Relaxed structures: CaGa2Sb2

In CaGa2Sb2, every Sb atom was replaced by P or As. Each began in the structure of CaGa2Sb2, and the atoms and the lattice relaxed within its symmetry.

CaGa2As2 (R-3m), held on the lattice of CaGa2Sb2, relaxed in PBE (VASP):
{"group": "R-3m", "cell": {"a": 4.35, "c": 26.367}, "sites": [["As", "6c", 0, 0, 0.256], ["Ca", "3a", 0, 0, 0], ["Ga", "6c", 0, 0, 0.4502]]}
